Relaxed structures: CdHg2ZnTe4

In CdHg2ZnTe4, a fraction x of the Te atoms was replaced by S. Every composition used one cell of 8 atoms with 4 of these sites, and the atoms and the lattice relaxed.

CdHg2ZnTe4 (Cm), relaxed in r2SCAN (our DFT code):
{"group": "Cm", "cell": {"a": 15.146, "b": 4.556, "c": 7.9, "beta": 99.89}, "sites": [["Cd", "2a", 0.2481, 0.5, 0.2436], ["Hg", "2a", 0.2545, 0, 0.7569], ["Hg", "2a", 0.4995, 0, 0.5013], ["Te", "2a", 0.1768, 0, 0.0589], ["Te", "2a", 0.1899, 0.5, 0.5633], ["Te", "2a", 0.4378, 0.5, 0.2966], ["Te", "2a", 0.4442, 0, 0.8297], ["Zn", "2a", 0.4992, 0.5, 0.9997]]}

CdHg2ZnTe4 (Cm), relaxed in PBEsol (our DFT code):
{"group": "Cm", "cell": {"a": 15.008, "b": 4.515, "c": 7.825, "beta": 99.91}, "sites": [["Cd", "2a", 0.2483, 0.5, 0.2439], ["Hg", "2a", 0.2543, 0, 0.7569], ["Hg", "2a", 0.4995, 0, 0.5011], ["Te", "2a", 0.1771, 0, 0.0592], ["Te", "2a", 0.1897, 0.5, 0.5632], ["Te", "2a", 0.4379, 0.5, 0.2971], ["Te", "2a", 0.4441, 0, 0.8292], ["Zn", "2a", 0.4991, 0.5, 0.9994]]}

CdHg2ZnTe4 (Cm), relaxed in HSE06 (our DFT code):
{"group": "Cm", "cell": {"a": 15.156, "b": 4.562, "c": 7.906, "beta": 99.9}, "sites": [["Cd", "2a", 0.2483, 0.5, 0.2445], ["Hg", "2a", 0.2537, 0, 0.7557], ["Hg", "2a", 0.4995, 0, 0.5011], ["Te", "2a", 0.1779, 0, 0.0589], ["Te", "2a", 0.1895, 0.5, 0.5637], ["Te", "2a", 0.4383, 0.5, 0.2987], ["Te", "2a", 0.4434, 0, 0.8278], ["Zn", "2a", 0.4993, 0.5, 0.9995]]}

CdHg2ZnTe3S (Cm), relaxed in PBEsol (our DFT code):
{"group": "Cm", "cell": {"a": 14.659, "b": 4.404, "c": 7.614, "beta": 100.19}, "sites": [["Cd", "2a", 0.2438, 0.5, 0.2684], ["Hg", "2a", 0.0161, 0.5, 0.5012], ["Hg", "2a", 0.2474, 0, 0.7379], ["S", "2a", 0.1921, 0.5, 0.5672], ["Te", "2a", 0.1763, 0, 0.0582], ["Te", "2a", 0.4384, 0.5, 0.3029], ["Te", "2a", 0.4412, 0, 0.8175], ["Zn", "2a", 0.4948, 0.5, 0.9969]]}

CdHg2ZnTe3S (Cm), relaxed in HSE06 (our DFT code):
{"group": "Cm", "cell": {"a": 14.801, "b": 4.451, "c": 7.692, "beta": 100.19}, "sites": [["Cd", "2a", 0.244, 0.5, 0.2687], ["Hg", "2a", 0.0155, 0.5, 0.5006], ["Hg", "2a", 0.2474, 0, 0.7387], ["S", "2a", 0.1916, 0.5, 0.5669], ["Te", "2a", 0.177, 0, 0.0582], ["Te", "2a", 0.4391, 0.5, 0.304], ["Te", "2a", 0.4405, 0, 0.8163], ["Zn", "2a", 0.495, 0.5, 0.9966]]}

CdHg2ZnTe3S (Cm), relaxed in rev-vdW-DF2 (CP2K):
{"group": "Cm", "cell": {"a": 14.992, "b": 4.495, "c": 7.769, "beta": 100.24}, "sites": [["Cd", "2a", 0.2435, 0.5, 0.2687], ["Hg", "2a", 0.0176, 0.5, 0.5003], ["Hg", "2a", 0.2474, 0, 0.7384], ["S", "2a", 0.1928, 0.5, 0.5679], ["Te", "2a", 0.1754, 0, 0.0587], ["Te", "2a", 0.4379, 0.5, 0.3024], ["Te", "2a", 0.4414, 0, 0.8169], ["Zn", "2a", 0.494, 0.5, 0.9966]]}

CdHg2ZnTe2S2 (Cm), relaxed in PBEsol (our DFT code):
{"group": "Cm", "cell": {"a": 14.341, "b": 4.258, "c": 7.406, "beta": 100.49}, "sites": [["Cd", "2a", 0.2405, 0.5, 0.27], ["Hg", "2a", 0.0137, 0.5, 0.5205], ["Hg", "2a", 0.2636, 0, 0.7478], ["S", "2a", 0.1943, 0.5, 0.5776], ["S", "2a", 0.4433, 0, 0.8204], ["Te", "2a", 0.1713, 0, 0.0474], ["Te", "2a", 0.4372, 0.5, 0.2972], ["Zn", "2a", 0.4863, 0.5, 0.969]]}

CdHg2ZnTe2S2 (Cm), relaxed in HSE06 (our DFT code):
{"group": "Cm", "cell": {"a": 14.463, "b": 4.308, "c": 7.486, "beta": 100.47}, "sites": [["Cd", "2a", 0.2407, 0.5, 0.2699], ["Hg", "2a", 0.0132, 0.5, 0.5192], ["Hg", "2a", 0.2625, 0, 0.7476], ["S", "2a", 0.1941, 0.5, 0.577], ["S", "2a", 0.4424, 0, 0.8194], ["Te", "2a", 0.1723, 0, 0.0481], ["Te", "2a", 0.4379, 0.5, 0.2993], ["Zn", "2a", 0.4868, 0.5, 0.9696]]}

CdHg2ZnTe2S2 (Cm), relaxed in rev-vdW-DF2 (CP2K):
{"group": "Cm", "cell": {"a": 14.665, "b": 4.339, "c": 7.531, "beta": 100.59}, "sites": [["Cd", "2a", 0.2399, 0.5, 0.2675], ["Hg", "2a", 0.0167, 0.5, 0.5219], ["Hg", "2a", 0.2651, 0, 0.7494], ["S", "2a", 0.196, 0.5, 0.5779], ["S", "2a", 0.4439, 0, 0.8214], ["Te", "2a", 0.169, 0, 0.0451], ["Te", "2a", 0.4367, 0.5, 0.2984], ["Zn", "2a", 0.4828, 0.5, 0.9685]]}

CdHg2ZnTeS3 (Cm), relaxed in PBEsol (our DFT code):
{"group": "Cm", "cell": {"a": 14.031, "b": 4.141, "c": 7.17, "beta": 99.91}, "sites": [["Cd", "2a", 0.2608, 0.5, 0.2697], ["Hg", "2a", 0.0071, 0.5, 0.4981], ["Hg", "2a", 0.2584, 0, 0.7477], ["S", "2a", 0.1902, 0.5, 0.565], ["S", "2a", 0.4408, 0.5, 0.2979], ["S", "2a", 0.4413, 0, 0.8212], ["Te", "2a", 0.1704, 0, 0.0595], ["Zn", "2a", 0.481, 0.5, 0.9909]]}

CdHg2ZnTeS3 (Cm), relaxed in HSE06 (our DFT code):
{"group": "Cm", "cell": {"a": 14.138, "b": 4.193, "c": 7.245, "beta": 99.98}, "sites": [["Cd", "2a", 0.2602, 0.5, 0.2692], ["Hg", "2a", 0.007, 0.5, 0.4981], ["Hg", "2a", 0.2573, 0, 0.7467], ["S", "2a", 0.1901, 0.5, 0.5648], ["S", "2a", 0.4405, 0, 0.8204], ["S", "2a", 0.4411, 0.5, 0.3], ["Te", "2a", 0.1719, 0, 0.0592], ["Zn", "2a", 0.482, 0.5, 0.9918]]}

CdHg2ZnS4 (Cm), relaxed in r2SCAN (our DFT code):
{"group": "Cm", "cell": {"a": 13.58, "b": 4.064, "c": 7.084, "beta": 99.69}, "sites": [["Cd", "2a", 0.2468, 0.5, 0.2421], ["Hg", "2a", 0.2569, 0, 0.7615], ["Hg", "2a", 0.4994, 0, 0.5003], ["S", "2a", 0.1734, 0, 0.059], ["S", "2a", 0.1905, 0.5, 0.563], ["S", "2a", 0.4364, 0.5, 0.2893], ["S", "2a", 0.4471, 0, 0.8346], ["Zn", "2a", 0.4994, 0.5, 0.0001]]}

CdHg2ZnS4 (Cm), relaxed in rev-vdW-DF2 (CP2K):
{"group": "Cm", "cell": {"a": 13.705, "b": 4.103, "c": 7.149, "beta": 99.65}, "sites": [["Cd", "2a", 0.2467, 0.5, 0.2414], ["Hg", "2a", 0.2569, 0, 0.7599], ["Hg", "2a", 0.4985, 0, 0.5013], ["S", "2a", 0.1734, 0, 0.0583], ["S", "2a", 0.1901, 0.5, 0.5624], ["S", "2a", 0.4365, 0.5, 0.2891], ["S", "2a", 0.4476, 0, 0.8368], ["Zn", "2a", 0.0001, 0, 0.0008]]}
